Trigonal Ag2CuAl2 from first principles

The starting structure is that of Al (Fm-3m), with 1/5 of the Al replaced by Cu and 2/5 of the Al replaced by Ag in one ordered arrangement.

Method
The geometry is from r2SCAN (our DFT code, 500 eV cutoff) under symmetry constraints. Single-point runs followed with the hybrid HISS (our DFT code). Values from PBEsol (our DFT code) and the machine-learned potential PET-OMat-S follow a separate relaxation.

Computing times, on virtual CPUs of a shared AMD EPYC server
Method | k-points | One run
r2SCAN (our DFT code) | 15×15×15 | 1.9 min on 1 CPU
r2SCAN (VASP) | 15×15×15 | not given
PBEsol (our DFT code) | 15×15×15 | 71 s on 1 CPU
r2SCAN+rVV10 (our DFT code) | 15×15×15 | 2.3 min on 2 CPUs
HSE06 (our DFT code) | 14×14×14 | 2.1 min on 16 CPUs
HISS (our DFT code) | 14×14×14 | 42 s on 16 CPUs
PET-OMat-S | n/a | under 1 s on 1 CPU
One run is the wall time to compute the 5-atom cell from scratch, at fixed geometry with those k-points, plus any analysis of its bands, orbitals and charges, which differs between methods.

HISS tends to make a metal's bands too wide and its moments too large, so a GGA is often nearer to measurement. HISS is a doubly range-separated hybrid on PBE, with exact exchange only at middle range. The density of states is a broadened average over interpolated bands, and can be 20% or more from the value at the Fermi level itself.

Structure
The crystal is trigonal (R-3m). Its primitive cell in extended XYZ format, in Å:
5
Lattice="-1.4314 2.4793 0 2.8629 0 0 -1.4314 -0.8264 -10.8451" pbc="T T T"
Al -1.431 0.826 -8.868
Al 1.431 0.826 -1.977
Cu 0 0 0
Ag 0 0 -6.637
Ag 0 1.653 -4.208

Properties
Formation energy (eV/atom): r2SCAN gives −0.047, PBEsol gives −0.077, PET-OMat-S gives −0.065
Volume per atom (Å³): r2SCAN gives 15.40, PBEsol gives 15.16, PET-OMat-S gives 15.77
Bulk modulus (GPa): PBEsol gives 115, PET-OMat-S gives 95
Density of states at E_F (states/eV per atom): r2SCAN gives 0.28, PBEsol gives 0.30, HISS gives 0.22
Shear modulus (GPa): PBEsol gives 33, PET-OMat-S gives 20
Debye temperature from elasticity (K): PBEsol gives 289, PET-OMat-S gives 229
Highest phonon at Γ (cm⁻¹): PBEsol gives 293, PET-OMat-S gives 274

It has no band gap in r2SCAN. It has none in HSE06 or HISS either.

Stability
At 0 K, PBEsol finds no imaginary vibration at the zone centre.